Relaxed structures: LuVO4

In LuVO4, every Lu atom was replaced by Y or In. Each began in the structure of LuVO4, and the atoms and the lattice relaxed within its symmetry.

LuVO4 (I41/a), relaxed in PW91 (SIESTA):
{"group": "I4_1/a", "origin": 2, "cell": {"a": 5.013, "c": 11.122}, "sites": [["Lu", "4b", 0, 0.25, 0.625], ["O", "16f", 0.1494, 0.0072, 0.794], ["V", "4a", 0, 0.25, 0.125]]}

YVO4 (I41/a), relaxed in PW91 (SIESTA):
{"group": "I4_1/a", "origin": 2, "cell": {"a": 5.063, "c": 11.296}, "sites": [["O", "16f", 0.1444, 0.0052, 0.7946], ["V", "4a", 0, 0.25, 0.125], ["Y", "4b", 0, 0.25, 0.625]]}

InVO4 (I41/a), relaxed in PBEsol (VASP):
{"group": "I4_1/a", "origin": 2, "cell": {"a": 4.905, "c": 10.897}, "sites": [["In", "4b", 0, 0.25, 0.625], ["O", "16f", 0.1607, 0.0073, 0.7935], ["V", "4a", 0, 0.25, 0.125]]}

InVO4 (I41/a), relaxed in PW91 (SIESTA):
{"group": "I4_1/a", "origin": 2, "cell": {"a": 4.959, "c": 11.196}, "sites": [["In", "4a", 0, 0.25, 0.125], ["O", "16f", 0.1608, 0.0064, 0.2952], ["V", "4b", 0, 0.25, 0.625]]}

InVO4 (I41/a), held on the lattice of LuVO4, relaxed in PBEsol (VASP):
{"group": "I4_1/a", "origin": 2, "cell": {"a": 4.963, "c": 10.952}, "sites": [["In", "4b", 0, 0.25, 0.625], ["O", "16f", 0.1584, 0.0068, 0.7942], ["V", "4a", 0, 0.25, 0.125]]}

InVO4 (I41/a), held on the lattice of LuVO4, relaxed in PW91 (SIESTA):
{"group": "I4_1/a", "origin": 2, "cell": {"a": 5.013, "c": 11.123}, "sites": [["In", "4b", 0, 0.25, 0.625], ["O", "16f", 0.1581, 0.0058, 0.7949], ["V", "4a", 0, 0.25, 0.125]]}
